Computed properties of HfZrHg2 (P4mm)

HfZrHg2 was modelled from HfZrAg2 (P4mm) by replacing Ag by Hg.

The geometry is from r2SCAN (our DFT code, 500 eV cutoff) under symmetry constraints. Values from the hybrid HSE06 (our DFT code), PBEsol (our DFT code) and r2SCAN+SOC (our DFT code) follow a separate relaxation.

Computing times, on virtual CPUs of a shared AMD EPYC server
Method | k-points | One run
r2SCAN (our DFT code) | 11×11×6 | 68 s on 1 CPU
r2SCAN (VASP) | 11×11×6 | not given
PBEsol (our DFT code) | 11×11×6 | 52 s on 1 CPU
TASK (VASP) | 11×11×6 | not given
r2SCAN+SOC (our DFT code) | 11×11×6 | 2.1 min on 1 CPU
HSE06 (our DFT code) | 9×9×5 | 66 s on 4 CPUs
One run is the wall time to compute the 4-atom cell from scratch, at fixed geometry with those k-points, plus any analysis of its bands, orbitals and charges, which differs between methods.

A machine-learned potential finds that this structure, once disturbed, distorts and gains at least 20 meV per atom. The Fermi velocity is from interpolated bands, which at times puts it 10 to 20% too low. HSE06 tends to make a metal's bands too wide and its moments too large, so a GGA is often nearer to measurement. The density of states is a broadened average over interpolated bands, and can be 20% or more from the value at the Fermi level itself.

data_HfZrHg2
_symmetry_space_group_name_H-M 'P4mm'
_symmetry_Int_Tables_number 99
_cell_length_a 3.663
_cell_length_b 3.663
_cell_length_c 6.387
_cell_angle_alpha 90
_cell_angle_beta 90
_cell_angle_gamma 90
loop_
_atom_site_label
_atom_site_fract_x
_atom_site_fract_y
_atom_site_fract_z
Zr1 0.5 0.5 0.2771
Hg1 0 0 0.5188
Hg2 0.5 0.5 0.7713
Hf1 0 0 0.0073

Property | r2SCAN | HSE06 | PBEsol | r2SCAN+SOC
Formation energy (eV/atom) | −0.081 | −0.091 | −0.145 | −0.158
Volume per atom (Å³) | 21.43 | 21.50 | 20.83 | 21.22
Density of states at E_F (states/eV per atom) | 0.88 | 0.74 | 0.89 | 0.84
Highest phonon at Γ (cm⁻¹) | 172 | 172 | 174 | n/a
Mean Fermi velocity (10⁵ m/s) | 3.7 | 4.3 | 3.6 | 3.6

It has no band gap in r2SCAN, and the states at the Fermi level are mainly Zr d and Hf d. It has none in HSE06 either.

At 0 K, r2SCAN finds no imaginary vibration at the zone centre, though PBEsol finds it unstable against strain.